Relaxed structures: Sc4As3S

In Sc4As3S, a fraction x of the As atoms was replaced by P. Every composition used one cell of 16 atoms with 6 of these sites, and the atoms and the lattice relaxed.

Sc4As3S (Cmmm), relaxed in PBEsol:
{"group": "Cmmm", "cell": {"a": 7.566, "b": 10.696, "c": 3.784}, "sites": [["As", "2c", 0, 0.5, 0.5], ["As", "4e", 0.25, 0.25, 0], ["S", "2d", 0, 0, 0.5], ["Sc", "4g", 0.2486, 0, 0], ["Sc", "4j", 0, 0.2489, 0.5]]}

Sc4As2PS (Imma), relaxed in PBEsol:
{"group": "Imma", "cell": {"a": 7.508, "b": 10.611, "c": 7.507}, "sites": [["As", "4a", 0, 0, 0], ["As", "4c", 0.25, 0.25, 0.25], ["P", "4b", 0, 0, 0.5], ["S", "4d", 0.25, 0.25, 0.75], ["Sc", "4e", 0, 0.25, 0.5017], ["Sc", "4e", 0, 0.25, 0.9982], ["Sc", "8g", 0.25, 0.0013, 0.75]]}

Sc4AsP2S (Cmmm), relaxed in r2SCAN:
{"group": "Cmmm", "cell": {"a": 7.54, "b": 10.655, "c": 3.771}, "sites": [["As", "2c", 0, 0.5, 0.5], ["P", "4e", 0.25, 0.25, 0], ["S", "2d", 0, 0, 0.5], ["Sc", "4g", 0.2496, 0, 0], ["Sc", "4j", 0, 0.2494, 0.5]]}

Sc4AsP2S (Cmmm), relaxed in PBEsol:
{"group": "Cmmm", "cell": {"a": 7.447, "b": 10.525, "c": 3.724}, "sites": [["As", "2c", 0, 0.5, 0.5], ["P", "4e", 0.25, 0.25, 0], ["S", "2d", 0, 0, 0.5], ["Sc", "4g", 0.2479, 0, 0], ["Sc", "4j", 0, 0.2486, 0.5]]}

Sc8AsP5S2 (Immm), relaxed in PBEsol:
{"group": "Immm", "cell": {"a": 7.42, "b": 7.421, "c": 10.487}, "sites": [["As", "2b", 0, 0.5, 0.5], ["P", "2c", 0, 0, 0.5], ["P", "8k", 0.25, 0.25, 0.25], ["S", "2a", 0, 0, 0], ["S", "2d", 0, 0.5, 0], ["Sc", "4i", 0, 0, 0.2515], ["Sc", "4j", 0, 0.5, 0.2485], ["Sc", "8n", 0.2489, 0.2467, 0.5]]}

Sc4P3S (Cmmm), relaxed in PBEsol:
{"group": "Cmmm", "cell": {"a": 7.396, "b": 10.449, "c": 3.695}, "sites": [["P", "2c", 0, 0.5, 0.5], ["P", "4e", 0.25, 0.25, 0], ["S", "2d", 0, 0, 0.5], ["Sc", "4g", 0.246, 0.5, 0], ["Sc", "4j", 0, 0.2514, 0.5]]}
